Ba4Zr2HfPbO12 (I4/mmm)

Ba4Zr2HfPbO12 was modelled from Ba2TiPbO6 (P4/mmm; itself made from BaTiO3 by substitution) by replacing Ti by Zr, then replacing 50% of the Pb by Hf in an ordered pattern.

How was it computed?
r2SCAN: meta-GGA DFT (our DFT code), gave the structure
HSE06@PBE: hybrid DFT (GPAW), at the r2SCAN geometry

Computing times, on virtual CPUs of a shared Intel Xeon (Granite Rapids) server
Method | k-points | One run
r2SCAN (our DFT code) | 4×4×4 | 65 s on 1 CPU
r2SCAN (VASP) | 4×4×4 | not given
mBJ (VASP) | 4×4×4 | not given
HSE06@PBE (GPAW) | 2×2×2 | not given
One run is the wall time to compute the 20-atom cell from scratch, at fixed geometry with those k-points, plus any analysis of its bands, orbitals and charges, which differs between methods.

Spin-orbit coupling is left out of the properties listed below, though the crystal holds Pb. In r2SCAN, the valence edge lies off the points of symmetry and was only roughly located, which at times puts the hole mass 10% or more off.

Where are the atoms?
The crystal is tetragonal (I4/mmm). Its primitive cell in extended XYZ format, in Å:
20
Lattice="4.218 -4.218 0 4.218 4.218 0 -4.218 0 8.4236" pbc="T T T"
O 0 0 2.111
O 4.218 0 2.066
O 6.327 0 0
O 2.109 0 0
O 4.218 2.109 0
O 4.218 -2.109 0
O 0 0 6.313
O 4.218 0 6.358
O -2.061 0 4.212
O 2.061 0 4.212
O 0 -2.061 4.212
O 0 2.061 4.212
Zr 0 0 0.022
Zr 0 0 8.402
Ba 2.109 2.109 2.102
Ba 2.109 -2.109 2.102
Ba 2.109 2.109 6.322
Ba 2.109 -2.109 6.322
Hf 0 0 4.212
Pb 4.218 0 4.212

What does the calculation predict?
Property | r2SCAN | HSE06@PBE
Band gap (eV) | 3.08 | 4.20
Formation energy (eV/atom) | −3.195 | n/a
Volume per atom (Å³) | 14.99 | n/a
Harmonic-mean hole mass (m_e) | 1.79 | n/a

In r2SCAN the gap is nearly direct in this ordered cell; the valence edge is mainly O p; the conduction edge is mainly Pb s and O p. In VASP, r2SCAN gives a harmonic-mean hole mass of 1.52 m_e. With 5×5×5 k-points in place of 4×4×4, r2SCAN gives a harmonic-mean hole mass of 1.62 m_e.

What is known of its stability?
At 0 K, the machine-learned potential SevenNet-0+D3(BJ) finds it unstable, with imaginary vibration at the zone centre (down to 54i cm⁻¹). Its r2SCAN energy of mixing from Ba2ZrPbO6 and Ba2ZrHfO6 in the P4/mmm structure is −5 meV/atom.